Relaxed structures: AlNbO4

In AlNbO4, every Al atom was replaced by Sc, V or La. Each began in the structure of AlNbO4, and the atoms and the lattice relaxed within its symmetry.

VNbO4 (P-4m2), held on the lattice of AlNbO4, spin-polarized, relaxed in PBEsol (VASP):
{"group": "P-4m2", "cell": {"a": 3.377, "c": 5.118}, "sites": [["Nb", "1c", 0.5, 0.5, 0.5], ["O", "2g", 0, 0.5, 0.3144], ["O", "2g", 0, 0.5, 0.807], ["V", "1a", 0, 0, 0]]}
